Relaxed structures: ScGa4AlN6

One point defect at a time was put into ScGa4AlN6: N vacancy (site 4 of 6); Sc-on-Ga antisite (site 1 of 4). The perfect cell has 36 atoms. Its lattice was held, and the atoms relaxed.

ScGa4AlN6 (P3m1), relaxed in HSE06 (VASP):
{"group": "P3m1", "cell": {"a": 3.218, "c": 15.66}, "sites": [["Al", "1c", "2/3", "1/3", 0.9996], ["Ga", "1a", 0, 0, 0.1602], ["Ga", "1a", 0, 0, 0.8392], ["Ga", "1c", "2/3", "1/3", 0.3245], ["Ga", "1c", "2/3", "1/3", 0.6749], ["N", "1a", 0, 0, 0.2854], ["N", "1a", 0, 0, 0.6344], ["N", "1a", 0, 0, 0.9646], ["N", "1c", "2/3", "1/3", 0.1205], ["N", "1c", "2/3", "1/3", 0.4486], ["N", "1c", "2/3", "1/3", 0.8], ["Sc", "1a", 0, 0, 0.4979]]}

ScGa4AlN6 (P3m1), relaxed in PBEsol (VASP):
{"group": "P3m1", "cell": {"a": 3.214, "c": 15.667}, "sites": [["Al", "1b", "1/3", "2/3", 0.0006], ["Ga", "1a", 0, 0, 0.1611], ["Ga", "1a", 0, 0, 0.8394], ["Ga", "1b", "1/3", "2/3", 0.3256], ["Ga", "1b", "1/3", "2/3", 0.675], ["N", "1a", 0, 0, 0.0357], ["N", "1a", 0, 0, 0.3659], ["N", "1a", 0, 0, 0.7143], ["N", "1b", "1/3", "2/3", 0.2004], ["N", "1b", "1/3", "2/3", 0.5511], ["N", "1b", "1/3", "2/3", 0.8793], ["Sc", "1a", 0, 0, 0.5016]]}

ScGa4AlN6 (P3m1), relaxed in r2SCAN (VASP):
{"group": "P3m1", "cell": {"a": 3.221, "c": 15.707}, "sites": [["Al", "1c", "2/3", "1/3", 0.9995], ["Ga", "1a", 0, 0, 0.1602], ["Ga", "1a", 0, 0, 0.8394], ["Ga", "1c", "2/3", "1/3", 0.3245], ["Ga", "1c", "2/3", "1/3", 0.6751], ["N", "1a", 0, 0, 0.2852], ["N", "1a", 0, 0, 0.6346], ["N", "1a", 0, 0, 0.9648], ["N", "1c", "2/3", "1/3", 0.1201], ["N", "1c", "2/3", "1/3", 0.4483], ["N", "1c", "2/3", "1/3", 0.8001], ["Sc", "1a", 0, 0, 0.4982]]}

A neutral N vacancy (site 4 of 6) in ScGa4AlN6 (P3m1), 36-atom cell, spin-polarized, relaxed in HSE06 (VASP):
{"group": "P31m", "cell": {"a": 5.573, "c": 15.66}, "sites": [["Al", "1a", 0, 0, 0.0004], ["Al", "2b", "1/3", "2/3", 0.0003], ["Ga", "1a", 0, 0, 0.3296], ["Ga", "1a", 0, 0, 0.6658], ["Ga", "2b", "1/3", "2/3", 0.3267], ["Ga", "2b", "1/3", "2/3", 0.6749], ["Ga", "3c", 0, 0.6674, 0.162], ["Ga", "3c", 0, 0.6679, 0.8385], ["N", "1a", 0, 0, 0.2027], ["N", "1a", 0, 0, 0.8792], ["N", "2b", "1/3", "2/3", 0.2014], ["N", "2b", "1/3", "2/3", 0.5479], ["N", "2b", "1/3", "2/3", 0.8788], ["N", "3c", 0, 0.6631, 0.3681], ["N", "3c", 0, 0.6668, 0.036], ["N", "3c", 0, 0.6669, 0.7127], ["Sc", "3c", 0, 0.6814, 0.5031]]}

A neutral N vacancy (site 4 of 6) in ScGa4AlN6 (P3m1), 36-atom cell, spin-polarized, relaxed in PBEsol (VASP):
{"group": "P31m", "cell": {"a": 5.567, "c": 15.667}, "sites": [["Al", "1a", 0, 0, 0.0006], ["Al", "2b", "1/3", "2/3", 0.0004], ["Ga", "1a", 0, 0, 0.3303], ["Ga", "1a", 0, 0, 0.6638], ["Ga", "2b", "1/3", "2/3", 0.3274], ["Ga", "2b", "1/3", "2/3", 0.6743], ["Ga", "3c", 0, 0.6674, 0.1623], ["Ga", "3c", 0, 0.6682, 0.8378], ["N", "1a", 0, 0, 0.2034], ["N", "1a", 0, 0, 0.879], ["N", "2b", "1/3", "2/3", 0.202], ["N", "2b", "1/3", "2/3", 0.5478], ["N", "2b", "1/3", "2/3", 0.8783], ["N", "3c", 0, 0.6632, 0.3689], ["N", "3c", 0, 0.6668, 0.0363], ["N", "3c", 0, 0.6677, 0.712], ["Sc", "3c", 0, 0.6811, 0.5032]]}

A neutral N vacancy (site 4 of 6) in ScGa4AlN6 (P3m1), 36-atom cell, spin-polarized, relaxed in r2SCAN (VASP):
{"group": "P31m", "cell": {"a": 5.579, "c": 15.707}, "sites": [["Al", "1a", 0, 0, 0.0005], ["Al", "2b", "1/3", "2/3", 0.0003], ["Ga", "1a", 0, 0, 0.3296], ["Ga", "1a", 0, 0, 0.6645], ["Ga", "2b", "1/3", "2/3", 0.3269], ["Ga", "2b", "1/3", "2/3", 0.6748], ["Ga", "3c", 0, 0.6673, 0.1618], ["Ga", "3c", 0, 0.668, 0.8382], ["N", "1a", 0, 0, 0.2029], ["N", "1a", 0, 0, 0.8795], ["N", "2b", "1/3", "2/3", 0.2016], ["N", "2b", "1/3", "2/3", 0.5481], ["N", "2b", "1/3", "2/3", 0.879], ["N", "3c", 0, 0.6632, 0.3684], ["N", "3c", 0, 0.6668, 0.0358], ["N", "3c", 0, 0.6673, 0.7125], ["Sc", "3c", 0, 0.6829, 0.5033]]}

A neutral Sc-on-Ga antisite (site 1 of 4) in ScGa4AlN6 (P3m1), 36-atom cell, relaxed in HSE06 (VASP):
{"group": "P31m", "cell": {"a": 5.573, "c": 15.66}, "sites": [["Al", "3c", 0, 0.3403, 0.0018], ["Ga", "1a", 0, 0, 0.1594], ["Ga", "2b", "1/3", "2/3", 0.1625], ["Ga", "2b", "1/3", "2/3", 0.8396], ["Ga", "3c", 0, 0.3317, 0.3251], ["Ga", "3c", 0, 0.335, 0.6736], ["N", "1a", 0, 0, 0.0324], ["N", "1a", 0, 0, 0.3667], ["N", "1a", 0, 0, 0.7099], ["N", "2b", "1/3", "2/3", 0.0382], ["N", "2b", "1/3", "2/3", 0.3641], ["N", "2b", "1/3", "2/3", 0.714], ["N", "3c", 0, 0.3314, 0.2001], ["N", "3c", 0, 0.3364, 0.5498], ["N", "3c", 0, 0.3539, 0.882], ["Sc", "1a", 0, 0, 0.5034], ["Sc", "1a", 0, 0, 0.8436], ["Sc", "2b", "1/3", "2/3", 0.5001]]}

A neutral Sc-on-Ga antisite (site 1 of 4) in ScGa4AlN6 (P3m1), 36-atom cell, relaxed in PBEsol (VASP):
{"group": "P31m", "cell": {"a": 5.567, "c": 15.667}, "sites": [["Al", "3c", 0, 0.3398, 0.002], ["Ga", "1a", 0, 0, 0.1597], ["Ga", "2b", "1/3", "2/3", 0.1627], ["Ga", "2b", "1/3", "2/3", 0.8391], ["Ga", "3c", 0, 0.3317, 0.3256], ["Ga", "3c", 0, 0.335, 0.6732], ["N", "1a", 0, 0, 0.0328], ["N", "1a", 0, 0, 0.3672], ["N", "1a", 0, 0, 0.7096], ["N", "2b", "1/3", "2/3", 0.0384], ["N", "2b", "1/3", "2/3", 0.3645], ["N", "2b", "1/3", "2/3", 0.7137], ["N", "3c", 0, 0.3314, 0.2006], ["N", "3c", 0, 0.3365, 0.5497], ["N", "3c", 0, 0.3533, 0.8818], ["Sc", "1a", 0, 0, 0.5031], ["Sc", "1a", 0, 0, 0.8428], ["Sc", "2b", "1/3", "2/3", 0.4998]]}

A neutral Sc-on-Ga antisite (site 1 of 4) in ScGa4AlN6 (P3m1), 36-atom cell, relaxed in r2SCAN (VASP):
{"group": "P31m", "cell": {"a": 5.579, "c": 15.707}, "sites": [["Al", "3c", 0, 0.3402, 0.0019], ["Ga", "1a", 0, 0, 0.1594], ["Ga", "2b", "1/3", "2/3", 0.1623], ["Ga", "2b", "1/3", "2/3", 0.8395], ["Ga", "3c", 0, 0.3318, 0.325], ["Ga", "3c", 0, 0.3348, 0.6735], ["N", "1a", 0, 0, 0.0323], ["N", "1a", 0, 0, 0.3666], ["N", "1a", 0, 0, 0.7098], ["N", "2b", "1/3", "2/3", 0.038], ["N", "2b", "1/3", "2/3", 0.3641], ["N", "2b", "1/3", "2/3", 0.7141], ["N", "3c", 0, 0.3314, 0.2002], ["N", "3c", 0, 0.3363, 0.5501], ["N", "3c", 0, 0.3542, 0.8824], ["Sc", "1a", 0, 0, 0.503], ["Sc", "1a", 0, 0, 0.8435], ["Sc", "2b", "1/3", "2/3", 0.4999]]}
